Rb2LaYTe4 (P2/m)

The starting structure is a calculated one from the Alexandria database (agm004816762).

Method
Structure relaxed by r2SCAN in the program VASP. Also run on that structure: the hybrid HSE06 (VASP). Relaxed separately: PBEsol (VASP).

Computing times, on virtual CPUs of a shared AMD EPYC server
Method | k-points | One run
r2SCAN (VASP) | 4×6×3 | 4.5 min on 4 CPUs
PBEsol (VASP) | 4×6×3 | 2.5 min on 2 CPUs
MS1 (VASP) | 4×6×3 | 3.8 min on 6 CPUs
HSE06 (VASP) | 2×4×2 | 6 min on 12 CPUs
HSEsol (VASP) | 2×4×2 | 8.3 min on 12 CPUs
One run is the wall time to compute the 8-atom cell from scratch, at fixed geometry with those k-points, plus any analysis of its bands, orbitals and charges, which differs between methods. Semilocal runs correct the energies, forces and stresses of HSE06 (VASP) and HSEsol (VASP) for a coarse k-mesh, and a single run's time leaves them out.

Spin-orbit coupling is left out of the properties listed below, though the crystal holds Te. The HSE06 k-mesh is coarse, which can put its gap about 0.05 eV off.

Structure
The crystal is monoclinic, P2/m (No. 10), with a = 8.028 Å, b = 4.632 Å, c = 8.916 Å, β = 107.4°. Its sites are Rb 1a (0, 0, 0), 1e (1/2, 1/2, 0); Y 1g (1/2, 0, 1/2); Te 2m (0.246, 0, 0.706), 2n (0.276, 1/2, 0.299); La 1f (0, 1/2, 1/2). Rb has 6 Te at 3.63 to 3.72 Å; La has 6 Te at 3.23 to 3.24 Å; Y has 6 Te at 3.13 to 3.15 Å.

Properties
Property | Method and value
Band gap (eV) | r2SCAN gives 1.83, HSE06 gives 2.14, PBEsol gives 1.32
Formation energy (eV/atom) | r2SCAN gives −1.717, PBEsol gives −1.412
Volume per atom (Å³) | r2SCAN gives 39.54, PBEsol gives 37.82
Bulk modulus (GPa) | r2SCAN gives 28, PBEsol gives 28
Harmonic-mean hole mass (m_e) | r2SCAN gives 0.45, HSE06 gives 0.41, PBEsol gives 0.40
Shear modulus (GPa) | r2SCAN gives 17, PBEsol gives 16

In r2SCAN the gap is nearly direct; the valence edge is mainly Te p; the conduction edge is mainly Y d and La d. WC in the program GPAW has no result, as it didn't converge within the allowed steps.

Stability
At 0 K, the machine-learned potential SevenNet-0 finds no imaginary vibration in a supercell of 64 atoms.